Relaxed structures: TaRhCu4

The amount of Pd in TaRhCu4 was varied, by putting it in place of one Cu atom in cells of 48, 24 and 6 atoms. In each cell the atoms and the lattice relaxed.

TaRhCu4 (F-43m), relaxed in TM (VASP):
{"group": "F-43m", "cell": {"a": 6.694}, "sites": [["Cu", "16e", 0.1246, 0.1246, 0.3754], ["Rh", "4d", 0.25, 0.25, 0.75], ["Ta", "4a", 0, 0, 0]]}

TaRhCu4 (F-43m), relaxed in HSE03 (our DFT code):
{"group": "F-43m", "cell": {"a": 6.737}, "sites": [["Cu", "16e", 0.1246, 0.1246, 0.3754], ["Rh", "4d", 0.25, 0.25, 0.75], ["Ta", "4a", 0, 0, 0]]}

TaRhCu4 (F-43m), relaxed in BLYP (SIESTA):
{"group": "F-43m", "cell": {"a": 6.869}, "sites": [["Cu", "16e", 0.1248, 0.1248, 0.3752], ["Rh", "4d", 0.25, 0.25, 0.75], ["Ta", "4a", 0, 0, 0]]}

Pd substituting for Cu in TaRhCu4 (F-43m), 3.12% Pd, relaxed in r2SCAN (our DFT code):
{"group": "R3m", "cell": {"a": 9.505, "c": 23.311}, "sites": [["Cu", "3a", 0, 0, 0.188], ["Cu", "9b", 0.0836, 0.1672, 0.1045], ["Cu", "9b", 0.0841, 0.1682, 0.6012], ["Cu", "9b", 0.1661, 0.083, 0.2709], ["Cu", "9b", 0.1669, 0.3338, 0.5208], ["Cu", "9b", 0.167, 0.3341, 0.021], ["Cu", "9b", 0.1672, 0.0836, 0.7731], ["Cu", "18c", 0.0832, 0.4161, 0.1039], ["Cu", "18c", 0.0833, 0.4163, 0.6042], ["Pd", "3a", 0, 0, 0.6873], ["Rh", "3a", 0, 0, 0.3753], ["Rh", "3a", 0, 0, 0.8768], ["Rh", "9b", 0.0027, 0.5014, 0.8746], ["Rh", "9b", 0.171, 0.342, 0.709], ["Ta", "3a", 0, 0, 0.0004], ["Ta", "3a", 0, 0, 0.4983], ["Ta", "9b", 0.167, 0.3339, 0.3331], ["Ta", "9b", 0.1677, 0.3355, 0.8337]]}

Pd substituting for Cu in TaRhCu4 (F-43m), 3.12% Pd, relaxed in PBEsol (our DFT code):
{"group": "R3m", "cell": {"a": 9.466, "c": 23.23}, "sites": [["Cu", "3a", 0, 0, 0.1879], ["Cu", "9b", 0.0836, 0.1672, 0.1044], ["Cu", "9b", 0.084, 0.1681, 0.6012], ["Cu", "9b", 0.1661, 0.0831, 0.2709], ["Cu", "9b", 0.1669, 0.3338, 0.5208], ["Cu", "9b", 0.167, 0.334, 0.021], ["Cu", "9b", 0.1671, 0.0836, 0.7731], ["Cu", "18c", 0.0832, 0.4162, 0.1039], ["Cu", "18c", 0.0833, 0.4163, 0.6042], ["Pd", "3a", 0, 0, 0.6873], ["Rh", "3a", 0, 0, 0.3754], ["Rh", "3a", 0, 0, 0.8768], ["Rh", "9b", 0.0027, 0.5013, 0.8745], ["Rh", "9b", 0.1706, 0.3413, 0.709], ["Ta", "3a", 0, 0, 0.0003], ["Ta", "3a", 0, 0, 0.4983], ["Ta", "9b", 0.1671, 0.3341, 0.3331], ["Ta", "9b", 0.1677, 0.3354, 0.8337]]}

Pd substituting for Cu in TaRhCu4 (F-43m), 3.12% Pd, relaxed in HSE06 (our DFT code):
{"group": "R3m", "cell": {"a": 9.554, "c": 23.327}, "sites": [["Cu", "3a", 0, 0, 0.8119], ["Cu", "9b", 0.0008, 0.5004, 0.8125], ["Cu", "9b", 0.0008, 0.5004, 0.3123], ["Cu", "9b", 0.0829, 0.1658, 0.7289], ["Cu", "9b", 0.0834, 0.1668, 0.2271], ["Cu", "9b", 0.1673, 0.0836, 0.8956], ["Cu", "9b", 0.1682, 0.0841, 0.399], ["Cu", "18c", 0.0005, 0.2506, 0.0624], ["Cu", "18c", 0.0005, 0.2507, 0.5628], ["Pd", "3a", 0, 0, 0.3129], ["Rh", "3a", 0, 0, 0.1227], ["Rh", "3a", 0, 0, 0.624], ["Rh", "9b", 0.0086, 0.5043, 0.6241], ["Rh", "9b", 0.1684, 0.3369, 0.4586], ["Ta", "3a", 0, 0, 0.5024], ["Ta", "3a", 0, 0, 0.9998], ["Ta", "9b", 0.0018, 0.5009, 0.0005], ["Ta", "9b", 0.003, 0.5015, 0.4999]]}

Pd substituting for Cu in TaRhCu4 (F-43m), 6.25% Pd, relaxed in r2SCAN (our DFT code):
{"group": "R3m", "cell": {"a": 9.521, "c": 11.704}, "sites": [["Cu", "9b", 0.0842, 0.1685, 0.7967], ["Cu", "9b", 0.1671, 0.0835, 0.4537], ["Cu", "9b", 0.1671, 0.3343, 0.9584], ["Cu", "18c", 0.083, 0.4162, 0.7921], ["Pd", "3a", 0, 0, 0.6249], ["Rh", "3a", 0, 0, 0.2459], ["Rh", "9b", 0.1698, 0.3396, 0.583], ["Ta", "3a", 0, 0, 0.0021], ["Ta", "9b", 0.1679, 0.3359, 0.3332]]}

Pd substituting for Cu in TaRhCu4 (F-43m), 6.25% Pd, relaxed in PBEsol (our DFT code):
{"group": "R3m", "cell": {"a": 9.481, "c": 11.667}, "sites": [["Cu", "9b", 0.0842, 0.1683, 0.7967], ["Cu", "9b", 0.167, 0.0835, 0.4536], ["Cu", "9b", 0.1671, 0.3343, 0.9584], ["Cu", "18c", 0.083, 0.4162, 0.7921], ["Pd", "3a", 0, 0, 0.6249], ["Rh", "3a", 0, 0, 0.246], ["Rh", "9b", 0.1695, 0.339, 0.5831], ["Ta", "3a", 0, 0, 0.0021], ["Ta", "9b", 0.168, 0.336, 0.333]]}

Pd substituting for Cu in TaRhCu4 (F-43m), 6.25% Pd, relaxed in HSE06 (our DFT code):
{"group": "R3m", "cell": {"a": 9.565, "c": 11.719}, "sites": [["Cu", "9b", 0.0842, 0.1683, 0.797], ["Cu", "9b", 0.1666, 0.0833, 0.4537], ["Cu", "9b", 0.1673, 0.3347, 0.9583], ["Cu", "18c", 0.0828, 0.4159, 0.7921], ["Pd", "3a", 0, 0, 0.625], ["Rh", "3a", 0, 0, 0.2443], ["Rh", "9b", 0.1695, 0.3389, 0.5826], ["Ta", "3a", 0, 0, 0.0029], ["Ta", "9b", 0.1689, 0.3379, 0.3335]]}

Pd substituting for Cu in TaRhCu4 (F-43m), 25% Pd, relaxed in r2SCAN (our DFT code):
6
Lattice="0 -3.3883 -3.3883 -3.3883 -3.3883 0 -3.4514 0.0631 -3.4514" pbc="T T T"
Cu -4.26 -4.204 -4.26
Cu -2.573 -2.517 -4.26
Ta -3.446 0.058 -3.446
Cu -4.26 -2.517 -2.573
Pd -2.533 -4.244 -2.533
Rh -1.769 -1.619 -1.769

Pd substituting for Cu in TaRhCu4 (F-43m), 25% Pd, relaxed in PBEsol (our DFT code):
6
Lattice="0 -3.3701 -3.3701 -3.3701 -3.3701 0 -3.4401 0.07 -3.4401" pbc="T T T"
Cu -4.242 -4.176 -4.242
Cu -2.564 -2.498 -4.242
Ta -3.438 0.068 -3.438
Cu -4.242 -2.498 -2.564
Pd -2.521 -4.219 -2.521
Rh -1.755 -1.615 -1.755

Pd substituting for Cu in TaRhCu4 (F-43m), 25% Pd, relaxed in optB86b-vdW (VASP):
6
Lattice="0 -3.395 -3.395 -3.395 -3.395 0 -3.4639 0.0689 -3.4639" pbc="T T T"
Cu -4.272 -4.208 -4.272
Cu -2.582 -2.518 -4.272
Ta -3.461 0.066 -3.461
Cu -4.272 -2.518 -2.582
Pd -2.539 -4.251 -2.539
Rh -1.771 -1.624 -1.771

Pd substituting for Cu in TaRhCu4 (F-43m), 25% Pd, relaxed in TM (VASP):
6
Lattice="0 -3.3786 -3.3786 -3.3786 -3.3786 0 -3.4445 0.0659 -3.4445" pbc="T T T"
Cu -4.254 -4.186 -4.254
Cu -2.571 -2.503 -4.254
Ta -3.441 0.062 -3.441
Cu -4.254 -2.503 -2.571
Pd -2.529 -4.228 -2.529
Rh -1.748 -1.631 -1.748

Pd substituting for Cu in TaRhCu4 (F-43m), 25% Pd, relaxed in HSE03 (our DFT code):
6
Lattice="0 -3.4056 -3.4056 -3.4056 -3.4056 0 -3.4573 0.0518 -3.4573" pbc="T T T"
Cu -4.271 -4.234 -4.271
Cu -2.577 -2.54 -4.271
Ta -3.446 0.04 -3.446
Cu -4.271 -2.54 -2.577
Pd -2.541 -4.27 -2.541
Rh -1.793 -1.613 -1.793

Pd substituting for Cu in TaRhCu4 (F-43m), 25% Pd, relaxed in HSE06 (our DFT code):
6
Lattice="0 -3.4102 -3.4102 -3.4102 -3.4102 0 -3.4495 0.0394 -3.4495" pbc="T T T"
Cu -4.268 -4.249 -4.268
Cu -2.571 -2.552 -4.268
Ta -3.429 0.019 -3.429
Cu -4.268 -2.552 -2.571
Pd -2.543 -4.278 -2.543
Rh -1.804 -1.606 -1.804

Pd substituting for Cu in TaRhCu4 (F-43m), 25% Pd, relaxed in BLYP (SIESTA):
6
Lattice="0 -3.4785 -3.4785 -3.4785 -3.4785 0 -3.5306 0.052 -3.5306" pbc="T T T"
Cu -4.364 -4.325 -4.364
Cu -2.632 -2.593 -4.364
Ta -3.499 0.02 -3.499
Pd -2.595 -4.362 -2.595
Cu -4.364 -2.593 -2.632
Rh -1.848 -1.631 -1.848
